Crystal record: Cu4NiSn (C2)

Cu4NiSn was built from Au5Sn (R32) by replacing 80% of the Au by Cu in an ordered pattern, then replacing Au by Ni.

The geometry is from r2SCAN (our DFT code, 500 eV cutoff) under symmetry constraints. Values from the hybrid HSE06 (our DFT code), PBEsol (our DFT code) and the machine-learned potential MACE-MPA-0 follow a separate relaxation.

Computing times, on virtual CPUs of a shared AMD EPYC server
Method | k-points | One run
r2SCAN (our DFT code) | 9×9×9 | 3.7 min on 1 CPU
r2SCAN (VASP) | 9×9×9 | not given
PBEsol (our DFT code) | 9×9×9 | 1.9 min on 1 CPU
TM (VASP) | 9×9×9 | not given
r2SCAN (our DFT code, second run) | 9×9×9 | 94 s on 1 CPU
HSE12s (our DFT code) | 7×7×7 | 89 s on 4 CPUs
HSE06 (our DFT code) | 7×7×7 | 88 s on 4 CPUs
MACE-MPA-0 | n/a | under 1 s on 1 CPU
One run is the wall time to compute the 6-atom cell from scratch, at fixed geometry with those k-points, plus any analysis of its bands, orbitals and charges, which differs between methods.

The properties listed below are for a state with no moment on Ni. HSE06 tends to make a metal's bands too wide and its moments too large, so a GGA is often nearer to measurement. The density of states is a broadened average over interpolated bands, and can be 20% or more from the value at the Fermi level itself.

data_Cu4NiSn
_symmetry_space_group_name_H-M 'C2'
_symmetry_Int_Tables_number 5
_cell_length_a 8.011
_cell_length_b 4.537
_cell_length_c 4.945
_cell_angle_alpha 90
_cell_angle_beta 120.95
_cell_angle_gamma 90
loop_
_atom_site_label
_atom_site_fract_x
_atom_site_fract_y
_atom_site_fract_z
Sn1 0 0.4878 0.5
Cu1 0.3295 0.4931 0.4968
Cu2 0.3403 0.3464 0.0054
Ni1 0 0.3333 0

Property | r2SCAN | HSE06 | PBEsol | MACE-MPA-0
Formation energy (eV/atom) | 0.041 | −0.021 | −0.004 | 0.006
Volume per atom (Å³) | 12.85 | 13.22 | 12.68 | 13.33
Bulk modulus (GPa) | n/a | 127 | n/a | 126
Density of states at E_F (states/eV per atom) | 0.38 | 0.25 | 0.40 | n/a
Highest phonon at Γ (cm⁻¹) | n/a | 236 | 255 | 232

It has no band gap in r2SCAN. It has none in HSE12s or HSE06 either.

At 0 K, PBEsol finds no imaginary vibration at the zone centre. In r2SCAN it is unstable against its elements.